Relaxed structures: Zr3Rh2AuAl3

One point defect at a time was put into Zr3Rh2AuAl3: Al vacancy; Au-on-Zr antisite; N interstitial. The perfect cell has 27 atoms. Its lattice was held, and the atoms relaxed.

Zr3Rh2AuAl3 (P-62m), relaxed in PBEsol:
{"group": "P-62m", "cell": {"a": 7.219, "c": 3.456}, "sites": [["Al", "3g", 0, 0.7294, 0.5], ["Au", "1a", 0, 0, 0], ["Rh", "2d", "1/3", "2/3", 0.5], ["Zr", "3f", 0, 0.4026, 0]]}

A neutral Al vacancy in Zr3Rh2AuAl3 (P-62m), 27-atom cell, relaxed in r2SCAN:
26
Lattice="7.2652 0 3.4769 -3.6326 6.2919 3.4769 -3.6326 -6.2919 3.4769" pbc="T T T"
Zr -1.431 -2.515 3.473
Au 0.034 0 3.471
Zr 2.972 0 3.46
Zr -1.431 2.515 3.473
Al -2.698 -4.676 5.102
Al -2.698 4.676 5.102
Rh -0.091 -4.078 5.211
Rh -3.585 -2.123 5.216
Rh 3.641 -2.071 5.222
Al 5.376 0 5.165
Rh -3.585 2.123 5.216
Rh 3.641 2.071 5.222
Rh -0.091 4.078 5.211
Al 0.967 -1.593 5.31
Al -1.874 0 5.266
Al 0.967 1.593 5.31
Zr 2.129 -3.759 6.917
Zr 2.129 3.759 6.917
Zr -1.493 -2.579 6.986
Zr -4.232 0 6.964
Zr 2.995 0 6.986
Zr -1.493 2.579 6.986
Au -0.127 0 7.167
Al 1.036 -1.733 8.708
Al 1.036 1.733 8.708
Au -0.128 0 10.216

A neutral Al vacancy in Zr3Rh2AuAl3 (P-62m), 27-atom cell, relaxed in PBEsol:
26
Lattice="7.2194 0 3.456 -3.6097 6.2522 3.456 -3.6097 -6.2522 3.456" pbc="T T T"
Au 0.038 0 3.448
Zr 2.96 0 3.43
Zr -1.417 -2.495 3.453
Zr -1.417 2.495 3.453
Al -2.675 -4.633 5.072
Al 5.327 0 5.143
Al -2.675 4.633 5.072
Rh -0.081 -4.063 5.179
Rh -3.564 -2.111 5.18
Rh 3.617 -2.057 5.195
Al -1.877 0 5.227
Rh -3.564 2.111 5.18
Rh 3.617 2.057 5.195
Rh -0.081 4.063 5.179
Al 0.966 -1.593 5.276
Al 0.966 1.593 5.276
Zr 2.113 -3.746 6.871
Zr -1.487 -2.557 6.946
Zr -4.204 0 6.93
Zr 2.961 0 6.947
Zr -1.487 2.557 6.946
Zr 2.113 3.746 6.871
Au -0.132 0 7.13
Al 1.033 -1.736 8.656
Al 1.033 1.736 8.656
Au -0.129 0 10.152

A neutral Au-on-Zr antisite in Zr3Rh2AuAl3 (P-62m), 27-atom cell, relaxed in r2SCAN:
27
Lattice="7.2652 0 3.4769 -3.6326 6.2919 3.4769 -3.6326 -6.2919 3.4769" pbc="T T T"
Au 0.1 0 3.415
Zr -1.371 -2.442 3.485
Zr 2.992 0 3.487
Zr -1.371 2.442 3.485
Al -2.637 -4.661 4.983
Al -2.637 4.661 4.983
Rh 0.032 -4.077 5.083
Rh 0.032 4.077 5.083
Rh -3.554 -2.173 5.207
Al 5.333 0 5.247
Rh -3.554 2.173 5.207
Al 0.999 -1.583 5.285
Al 0.999 1.583 5.285
Rh 3.632 -2.046 5.371
Al -1.981 0 5.444
Rh 3.632 2.046 5.371
Zr 2.039 -3.748 6.943
Au -4.545 0 6.908
Zr 2.039 3.748 6.943
Zr -1.373 -2.68 6.964
Zr -1.373 2.68 6.964
Zr 2.974 0 7.087
Au 0.039 0 7.16
Al -2.258 0 8.352
Al 1.067 -1.733 8.86
Al 1.067 1.733 8.86
Au -0.323 0 10.212

A neutral Au-on-Zr antisite in Zr3Rh2AuAl3 (P-62m), 27-atom cell, relaxed in PBEsol:
27
Lattice="7.2194 0 3.456 -3.6097 6.2522 3.456 -3.6097 -6.2522 3.456" pbc="T T T"
Au 0.093 0 3.399
Zr -1.362 -2.425 3.462
Zr 2.969 0 3.458
Zr -1.362 2.425 3.462
Al -2.612 -4.621 4.966
Rh 0.027 -4.06 5.043
Rh 0.027 4.06 5.043
Al -2.612 4.621 4.966
Rh -3.539 -2.159 5.175
Al 1.001 -1.59 5.246
Al 5.277 0 5.221
Al 1.001 1.59 5.246
Rh -3.539 2.159 5.175
Rh 3.609 -2.039 5.349
Rh 3.609 2.039 5.349
Al -1.976 0 5.398
Zr 2.021 -3.737 6.903
Zr -1.355 -2.657 6.92
Au -4.503 0 6.854
Zr -1.355 2.657 6.92
Zr 2.021 3.737 6.903
Zr 2.944 0 7.049
Au 0.036 0 7.102
Al -2.229 0 8.323
Al 1.053 -1.732 8.796
Al 1.053 1.732 8.796
Au -0.296 0 10.173

A neutral N interstitial in Zr3Rh2AuAl3 (P-62m), 27-atom cell, relaxed in r2SCAN:
28
Lattice="7.2652 0 3.4769 -3.6326 6.2919 3.4769 -3.6326 -6.2919 3.4769" pbc="T T T"
Zr -1.368 2.583 3.439
Au -3.53 -6.151 3.475
N 0.018 -4.138 3.462
Zr -1.393 -2.575 3.469
Au 0.05 -0.057 3.475
Zr 2.924 -0.029 3.525
Rh -3.613 2.154 4.846
Al -1.941 0.016 5.083
Al -2.597 4.673 5.083
Rh -3.606 -2.054 5.219
Rh 3.636 -2.039 5.219
Al 5.35 0.059 5.218
Al 0.988 1.732 5.218
Rh 3.652 2.155 5.225
Rh 0.028 4.265 5.22
Al -2.612 -4.56 5.347
Al 0.968 -1.648 5.347
Rh 0.019 -4.137 5.568
Zr 2.9 -0.004 6.916
Zr -4.26 0.15 6.946
Zr -1.555 2.596 6.947
Zr 2.158 3.886 6.916
Zr 2.274 -3.676 7.002
Zr -1.508 -2.416 7.002
Au -0.095 0.088 6.952
Al 0.963 1.776 8.56
Al 0.985 -1.619 8.695
Al -1.932 0.088 8.824

A neutral N interstitial in Zr3Rh2AuAl3 (P-62m), 27-atom cell, relaxed in PBEsol:
28
Lattice="7.2194 0 3.456 -3.6097 6.2522 3.456 -3.6097 -6.2522 3.456" pbc="T T T"
N 0.021 -4.112 3.441
Zr -1.381 -2.549 3.448
Zr -1.352 2.564 3.418
Au -3.518 -6.122 3.456
Au 0.046 -0.043 3.454
Zr 2.899 -0.028 3.504
Rh -3.591 2.141 4.82
Al -1.943 0.022 5.061
Al -2.579 4.627 5.062
Rh -3.586 -2.041 5.187
Rh 3.614 -2.024 5.189
Al 5.301 0.061 5.191
Al 0.991 1.733 5.188
Rh 3.628 2.141 5.194
Rh 0.029 4.236 5.187
Al -2.584 -4.519 5.302
Al 0.967 -1.652 5.302
Rh 0.019 -4.111 5.53
Zr 2.873 -0.008 6.874
Zr -4.244 0.145 6.904
Au -0.081 0.085 6.91
Zr -1.535 2.574 6.904
Zr 2.142 3.868 6.874
Zr 2.262 -3.659 6.961
Zr -1.494 -2.394 6.96
Al 0.969 1.773 8.519
Al 0.983 -1.622 8.646
Al -1.935 0.09 8.758
